Relaxed structures: Sn2Ge2Se3Te

Biaxial strain was applied to Sn2Ge2Se3Te in the (001) plane. Positive strain is tensile. Indices refer to the conventional cell of the ordered crystal (Pm). The atoms and the rest of the lattice relaxed, so that the only stress is the imposed one.

Sn2Ge2Se3Te (Pm), relaxed in rev-vdW-DF2 (Quantum ESPRESSO):
{"group": "Pm", "cell": {"a": 4.631, "b": 4.088, "c": 11.405, "beta": 90.06}, "sites": [["Ge", "1a", 0.6229, 0, 0.3836], ["Ge", "1b", 0.3501, 0.5, 0.6039], ["Se", "1a", 0.5166, 0, 0.1607], ["Se", "1a", 0.9964, 0, 0.6354], ["Se", "1b", 0.9833, 0.5, 0.3651], ["Sn", "1a", 0.9342, 0, 0.8775], ["Sn", "1b", 0.1129, 0.5, 0.1275], ["Te", "1b", 0.4837, 0.5, 0.8461]]}

Sn2Ge2Se3Te (Pm), -1.5% biaxial strain in the (001) plane, relaxed in rev-vdW-DF2 (Quantum ESPRESSO):
{"group": "Pm", "cell": {"a": 4.563, "b": 4.025, "c": 11.489, "beta": 90.06}, "sites": [["Ge", "1a", 0.6209, 0, 0.3836], ["Ge", "1b", 0.3503, 0.5, 0.6032], ["Se", "1a", 0.5215, 0, 0.1611], ["Se", "1a", 0.9889, 0, 0.6365], ["Se", "1b", 0.99, 0.5, 0.3648], ["Sn", "1a", 0.9396, 0, 0.8793], ["Sn", "1b", 0.108, 0.5, 0.1273], ["Te", "1b", 0.4808, 0.5, 0.8442]]}

Sn2Ge2Se3Te (Pm), -0.75% biaxial strain in the (001) plane, relaxed in rev-vdW-DF2 (Quantum ESPRESSO):
{"group": "Pm", "cell": {"a": 4.598, "b": 4.056, "c": 11.447, "beta": 90.06}, "sites": [["Ge", "1a", 0.6222, 0, 0.3838], ["Ge", "1b", 0.3499, 0.5, 0.6035], ["Se", "1a", 0.5195, 0, 0.161], ["Se", "1a", 0.9922, 0, 0.6359], ["Se", "1b", 0.9871, 0.5, 0.365], ["Sn", "1a", 0.9364, 0, 0.8782], ["Sn", "1b", 0.1109, 0.5, 0.1274], ["Te", "1b", 0.4816, 0.5, 0.8452]]}

Sn2Ge2Se3Te (Pm), +0.75% biaxial strain in the (001) plane, relaxed in rev-vdW-DF2 (Quantum ESPRESSO):
{"group": "Pm", "cell": {"a": 4.667, "b": 4.117, "c": 11.364, "beta": 90.03}, "sites": [["Ge", "1a", 0.6243, 0, 0.3838], ["Ge", "1b", 0.3496, 0.5, 0.6037], ["Se", "1a", 0.5145, 0, 0.1606], ["Se", "1a", 0, 0, 0.6352], ["Se", "1b", 0.9805, 0.5, 0.3653], ["Sn", "1a", 0.9309, 0, 0.8774], ["Sn", "1b", 0.1153, 0.5, 0.1276], ["Te", "1b", 0.4851, 0.5, 0.8466]]}

Sn2Ge2Se3Te (Pm), +1.5% biaxial strain in the (001) plane, relaxed in rev-vdW-DF2 (Quantum ESPRESSO):
{"group": "Pm", "cell": {"a": 4.702, "b": 4.148, "c": 11.327, "beta": 90.06}, "sites": [["Ge", "1a", 0.6269, 0, 0.3842], ["Ge", "1b", 0.3479, 0.5, 0.6035], ["Se", "1a", 0.0028, 0, 0.6348], ["Se", "1a", 0.5124, 0, 0.1607], ["Se", "1b", 0.9781, 0.5, 0.3654], ["Sn", "1a", 0.9273, 0, 0.877], ["Sn", "1b", 0.1184, 0.5, 0.1277], ["Te", "1b", 0.4863, 0.5, 0.8468]]}

Sn2Ge2Se3Te (Pm), +1.5% biaxial strain in the (001) plane, other dimensions held, relaxed in rev-vdW-DF2 (Quantum ESPRESSO):
{"group": "Pm", "cell": {"a": 4.702, "b": 4.148, "c": 11.409, "beta": 90.06}, "sites": [["Ge", "1a", 0.6266, 0, 0.3825], ["Ge", "1b", 0.3486, 0.5, 0.6055], ["Se", "1a", 0.0023, 0, 0.6353], ["Se", "1a", 0.5126, 0, 0.1607], ["Se", "1b", 0.9788, 0.5, 0.3647], ["Sn", "1a", 0.9278, 0, 0.8759], ["Sn", "1b", 0.1177, 0.5, 0.1284], ["Te", "1b", 0.4856, 0.5, 0.847]]}
